Relaxed structures: InAlO3

A uniaxial stress strained InAlO3 along [11-20]. Positive strain is tensile. Indices refer to the conventional cell of the ordered crystal (R3m). The atoms and the rest of the lattice relaxed, so that the only stress is the imposed one.

InAlO3 (R3m), relaxed in r2SCAN (VASP):
{"group": "R3m", "cell": {"a": 3.243, "c": 17.942}, "sites": [["Al", "3a", 0, 0, 0.3062], ["In", "3a", 0, 0, 0.807], ["O", "3a", 0, 0, 0.2009], ["O", "3a", 0, 0, 0.411], ["O", "3a", 0, 0, 0.9719]]}

InAlO3 (R3m), relaxed in r2SCAN+rVV10 (VASP):
{"group": "R3m", "cell": {"a": 3.236, "c": 17.908}, "sites": [["Al", "3a", 0, 0, 0.3062], ["In", "3a", 0, 0, 0.807], ["O", "3a", 0, 0, 0.2009], ["O", "3a", 0, 0, 0.411], ["O", "3a", 0, 0, 0.9719]]}

InAlO3 (R3m), relaxed in PBEsol+D3(BJ) (SIESTA):
{"group": "R3m", "cell": {"a": 3.249, "c": 17.916}, "sites": [["Al", "3a", 0, 0, 0.3061], ["In", "3a", 0, 0, 0.807], ["O", "3a", 0, 0, 0.2007], ["O", "3a", 0, 0, 0.4112], ["O", "3a", 0, 0, 0.972]]}

InAlO3 (R3m), +0.5% uniaxial strain along [11-20], relaxed in r2SCAN (VASP):
{"group": "Cm", "cell": {"a": 5.605, "b": 3.259, "c": 6.257, "beta": 107.32}, "sites": [["Al", "2a", 0.1943, 0.5, 0.0814], ["In", "2a", 0.1924, 0, 0.5788], ["O", "2a", 0.0293, 0, 0.0843], ["O", "2a", 0.0887, 0.5, 0.7668], ["O", "2a", 0.2983, 0.5, 0.3976]]}

InAlO3 (R3m), +0.5% uniaxial strain along [11-20], relaxed in PBEsol (VASP):
{"group": "Cm", "cell": {"a": 5.611, "b": 3.262, "c": 6.264, "beta": 107.32}, "sites": [["Al", "2a", 0.1943, 0.5, 0.0814], ["In", "2a", 0.1925, 0, 0.579], ["O", "2a", 0.0293, 0, 0.0842], ["O", "2a", 0.0886, 0.5, 0.7662], ["O", "2a", 0.2984, 0.5, 0.3982]]}

InAlO3 (R3m), +0.5% uniaxial strain along [11-20], relaxed in r2SCAN+rVV10 (VASP):
{"group": "Cm", "cell": {"a": 5.594, "b": 3.253, "c": 6.245, "beta": 107.31}, "sites": [["Al", "2a", 0.1942, 0.5, 0.0814], ["In", "2a", 0.1925, 0, 0.5789], ["O", "2a", 0.0293, 0, 0.0843], ["O", "2a", 0.0888, 0.5, 0.7669], ["O", "2a", 0.2982, 0.5, 0.3976]]}

InAlO3 (R3m), +0.5% uniaxial strain along [11-20], relaxed in PBEsol+D3(BJ) (SIESTA):
{"group": "Cm", "cell": {"a": 5.614, "b": 3.265, "c": 6.251, "beta": 107.36}, "sites": [["Al", "2a", 0.1944, 0.5, 0.0817], ["In", "2a", 0.1925, 0, 0.5791], ["O", "2a", 0.0293, 0, 0.084], ["O", "2a", 0.0885, 0.5, 0.7661], ["O", "2a", 0.2983, 0.5, 0.3981]]}

InAlO3 (R3m), +1% uniaxial strain along [11-20], relaxed in r2SCAN (VASP):
{"group": "Cm", "cell": {"a": 5.593, "b": 3.275, "c": 6.247, "beta": 107.26}, "sites": [["Al", "2a", 0.1948, 0.5, 0.0814], ["In", "2a", 0.1919, 0, 0.5787], ["O", "2a", 0.0305, 0, 0.0844], ["O", "2a", 0.0884, 0.5, 0.7666], ["O", "2a", 0.2974, 0.5, 0.3978]]}

InAlO3 (R3m), +1% uniaxial strain along [11-20], relaxed in PBEsol (VASP):
{"group": "Cm", "cell": {"a": 5.599, "b": 3.279, "c": 6.255, "beta": 107.25}, "sites": [["Al", "2a", 0.1948, 0.5, 0.0814], ["In", "2a", 0.1919, 0, 0.5789], ["O", "2a", 0.0306, 0, 0.0842], ["O", "2a", 0.0883, 0.5, 0.7661], ["O", "2a", 0.2975, 0.5, 0.3984]]}

InAlO3 (R3m), +1% uniaxial strain along [11-20], relaxed in r2SCAN+rVV10 (VASP):
{"group": "Cm", "cell": {"a": 5.582, "b": 3.269, "c": 6.235, "beta": 107.25}, "sites": [["Al", "2a", 0.1947, 0.5, 0.0814], ["In", "2a", 0.1919, 0, 0.5788], ["O", "2a", 0.0306, 0, 0.0844], ["O", "2a", 0.0885, 0.5, 0.7667], ["O", "2a", 0.2973, 0.5, 0.3978]]}

InAlO3 (R3m), +1% uniaxial strain along [11-20], relaxed in PBEsol+D3(BJ) (SIESTA):
{"group": "Cm", "cell": {"a": 5.601, "b": 3.281, "c": 6.241, "beta": 107.28}, "sites": [["Al", "2a", 0.1949, 0.5, 0.0817], ["In", "2a", 0.1919, 0, 0.579], ["O", "2a", 0.0307, 0, 0.0841], ["O", "2a", 0.0883, 0.5, 0.7659], ["O", "2a", 0.2972, 0.5, 0.3983]]}

InAlO3 (R3m), +1.5% uniaxial strain along [11-20], relaxed in r2SCAN (VASP):
{"group": "Cm", "cell": {"a": 5.582, "b": 3.291, "c": 6.238, "beta": 107.19}, "sites": [["Al", "2a", 0.1953, 0.5, 0.0814], ["In", "2a", 0.1913, 0, 0.5786], ["O", "2a", 0.0318, 0, 0.0845], ["O", "2a", 0.0881, 0.5, 0.7664], ["O", "2a", 0.2965, 0.5, 0.398]]}

InAlO3 (R3m), +1.5% uniaxial strain along [11-20], relaxed in PBEsol (VASP):
{"group": "Cm", "cell": {"a": 5.587, "b": 3.295, "c": 6.245, "beta": 107.19}, "sites": [["Al", "2a", 0.1953, 0.5, 0.0814], ["In", "2a", 0.1913, 0, 0.5788], ["O", "2a", 0.0318, 0, 0.0843], ["O", "2a", 0.088, 0.5, 0.7659], ["O", "2a", 0.2966, 0.5, 0.3986]]}

InAlO3 (R3m), +1.5% uniaxial strain along [11-20], relaxed in r2SCAN+rVV10 (VASP):
{"group": "Cm", "cell": {"a": 5.57, "b": 3.285, "c": 6.226, "beta": 107.18}, "sites": [["Al", "2a", 0.1952, 0.5, 0.0814], ["In", "2a", 0.1914, 0, 0.5787], ["O", "2a", 0.0318, 0, 0.0845], ["O", "2a", 0.0882, 0.5, 0.7665], ["O", "2a", 0.2964, 0.5, 0.3979]]}

InAlO3 (R3m), +1.5% uniaxial strain along [11-20], relaxed in PBEsol+D3(BJ) (SIESTA):
{"group": "Cm", "cell": {"a": 5.588, "b": 3.297, "c": 6.231, "beta": 107.21}, "sites": [["Al", "2a", 0.1955, 0.5, 0.0817], ["In", "2a", 0.1912, 0, 0.5789], ["O", "2a", 0.0321, 0, 0.0841], ["O", "2a", 0.088, 0.5, 0.7657], ["O", "2a", 0.2962, 0.5, 0.3985]]}

InAlO3 (R3m), +1.5% uniaxial strain along [11-20], other dimensions held, relaxed in r2SCAN (VASP):
{"group": "Cm", "cell": {"a": 5.617, "b": 3.291, "c": 6.267, "beta": 107.38}, "sites": [["Al", "2a", 0.1948, 0.5, 0.0814], ["In", "2a", 0.1919, 0, 0.5785], ["O", "2a", 0.0306, 0, 0.0846], ["O", "2a", 0.0883, 0.5, 0.7663], ["O", "2a", 0.2974, 0.5, 0.3981]]}

InAlO3 (R3m), +1.5% uniaxial strain along [11-20], other dimensions held, relaxed in PBEsol (VASP):
{"group": "Cm", "cell": {"a": 5.623, "b": 3.295, "c": 6.274, "beta": 107.38}, "sites": [["Al", "2a", 0.1948, 0.5, 0.0814], ["In", "2a", 0.1919, 0, 0.5787], ["O", "2a", 0.0306, 0, 0.0844], ["O", "2a", 0.0882, 0.5, 0.7658], ["O", "2a", 0.2975, 0.5, 0.3987]]}

InAlO3 (R3m), +1.5% uniaxial strain along [11-20], other dimensions held, relaxed in r2SCAN+rVV10 (VASP):
{"group": "Cm", "cell": {"a": 5.606, "b": 3.285, "c": 6.255, "beta": 107.38}, "sites": [["Al", "2a", 0.1947, 0.5, 0.0813], ["In", "2a", 0.1919, 0, 0.5787], ["O", "2a", 0.0306, 0, 0.0845], ["O", "2a", 0.0885, 0.5, 0.7664], ["O", "2a", 0.2973, 0.5, 0.3981]]}

InAlO3 (R3m), +1.5% uniaxial strain along [11-20], other dimensions held, relaxed in PBEsol+D3(BJ) (SIESTA):
{"group": "Cm", "cell": {"a": 5.627, "b": 3.297, "c": 6.26, "beta": 107.44}, "sites": [["Al", "2a", 0.1949, 0.5, 0.0817], ["In", "2a", 0.1918, 0, 0.5788], ["O", "2a", 0.0307, 0, 0.0842], ["O", "2a", 0.0882, 0.5, 0.7656], ["O", "2a", 0.2973, 0.5, 0.3987]]}
